Relaxed structures: MoN

Biaxial strain was applied to MoN in the (0001) plane. Positive strain is tensile. The atoms and the rest of the lattice relaxed, so that the only stress is the imposed one.

MoN (P63/mmc), -1% biaxial strain in the (0001) plane, relaxed in LDA:
{"group": "P6_3/mmc", "cell": {"a": 2.79, "c": 11.292}, "sites": [["Mo", "2a", 0, 0, 0], ["Mo", "2b", 0, 0, 0.25], ["N", "4f", "1/3", "2/3", 0.1291]]}

MoN (P63/mmc), +1% biaxial strain in the (0001) plane, relaxed in LDA:
{"group": "P6_3/mmc", "cell": {"a": 2.846, "c": 11.165}, "sites": [["Mo", "2a", 0, 0, 0], ["Mo", "2b", 0, 0, 0.25], ["N", "4f", "1/3", "2/3", 0.129]]}

MoN (P63/mmc), +2% biaxial strain in the (0001) plane, relaxed in LDA:
{"group": "P6_3/mmc", "cell": {"a": 2.874, "c": 11.1}, "sites": [["Mo", "2a", 0, 0, 0], ["Mo", "2b", 0, 0, 0.25], ["N", "4f", "1/3", "2/3", 0.1289]]}

MoN (P63/mmc), +2% biaxial strain in the (0001) plane, other dimensions held, relaxed in LDA:
{"group": "P6_3/mmc", "cell": {"a": 2.874, "c": 11.228}, "sites": [["Mo", "2a", 0, 0, 0], ["Mo", "2b", 0, 0, 0.25], ["N", "4f", "1/3", "2/3", 0.1291]]}
